Relaxed structures: InGa2As3

Films of InGa2As3 with (110) faces were cut to different thicknesses. Each has the bulk's composition, and bare surfaces. Indices refer to the conventional cell of the ordered crystal (Cmc21). On the hexagonal axes of the simpler crystal in which Ga and In aren't told apart, (110) is of the type {21-30}. The in-plane lattice was held at the bulk's, and all atoms relaxed.

InGa2As3 (Cmc21), relaxed in PBEsol (Quantum ESPRESSO):
{"group": "Cmc2_1", "cell": {"a": 4.088, "b": 21.35, "c": 6.721}, "sites": [["As", "4a", 0, 0.1042, 0.3683], ["As", "4a", 0, 0.2144, 0.8867], ["As", "4a", 0, 0.4449, 0.3686], ["Ga", "4a", 0, 0.1058, 0.0007], ["Ga", "4a", 0, 0.4473, 0.9975], ["In", "4a", 0, 0.2201, 0.5002]]}

The (110) surface of InGa2As3 (Cmc21), 4.0 Å film, relaxed in PBEsol (Quantum ESPRESSO):
12
Lattice="6.7215 0 0 0 10.8691 0 0 0 16.1798" pbc="T T F"
As 5.712 8.606 6.483
As 2.513 6.385 6.573
Ga 3.464 8.475 7.344
As 5.644 1.584 7.469
In 0.19 6.649 7.7
Ga 0.101 10.363 7.689
Ga 3.462 1.274 8.491
In 3.551 4.989 8.48
As 2.283 10.054 8.711
Ga 0.104 3.163 8.835
As 5.874 5.253 9.607
As 2.351 3.032 9.697

The (110) surface of InGa2As3 (Cmc21), 8.0 Å film, relaxed in PBEsol (Quantum ESPRESSO):
24
Lattice="6.7215 0 0 0 10.8691 0 0 0 20.1951" pbc="T T F"
As 5.795 8.828 6.382
As 2.656 6.201 6.567
Ga 3.566 8.354 7.144
In 0.231 6.716 7.313
As 5.833 1.58 7.667
Ga 6.514 10.175 8.318
Ga 3.586 1.298 8.432
As 2.344 10.077 8.377
In 3.288 5.443 9.014
As 5.912 5.297 9.235
Ga 6.594 2.939 9.547
As 2.372 3.016 9.637
As 5.733 9.391 10.558
Ga 3.233 9.467 10.648
As 2.551 7.109 10.96
In 6.649 6.963 11.182
Ga 0.225 0.239 11.763
As 5.705 2.329 11.819
Ga 3.153 2.232 11.877
As 2.472 10.827 12.528
In 3.592 5.691 12.882
Ga 0.205 4.053 13.051
As 6.017 6.205 13.628
As 2.434 3.578 13.813

The (110) surface of InGa2As3 (Cmc21), 12.0 Å film, relaxed in PBEsol (Quantum ESPRESSO):
36
Lattice="6.7215 0 0 0 10.8691 0 0 0 24.2104" pbc="T T F"
As 5.82 8.831 6.411
As 2.691 6.193 6.541
Ga 3.588 8.347 7.148
In 0.26 6.689 7.267
As 5.869 1.605 7.701
Ga 6.538 10.198 8.333
As 2.366 10.091 8.369
Ga 3.627 1.297 8.458
In 3.329 5.403 8.979
As 5.941 5.232 9.16
Ga 6.635 2.9 9.623
As 2.405 3.003 9.683
Ga 3.292 9.385 10.589
As 5.77 9.425 10.551
As 2.554 7.074 10.879
In 6.655 6.985 10.997
Ga 3.281 2.281 11.897
As 5.776 2.3 11.869
As 2.416 0.006 12.341
Ga 6.642 0.025 12.314
In 3.295 6.19 13.214
As 5.914 6.101 13.332
Ga 6.652 3.79 13.621
As 2.409 3.75 13.66
As 5.766 10.172 14.527
Ga 3.274 10.275 14.587
As 2.58 7.943 15.05
In 6.69 7.772 15.231
Ga 0.266 1.009 15.752
As 5.727 3.084 15.842
Ga 3.177 2.977 15.877
As 2.508 0.701 16.509
In 3.62 6.486 16.943
Ga 0.227 4.828 17.063
As 6.052 6.982 17.669
As 2.459 4.344 17.799
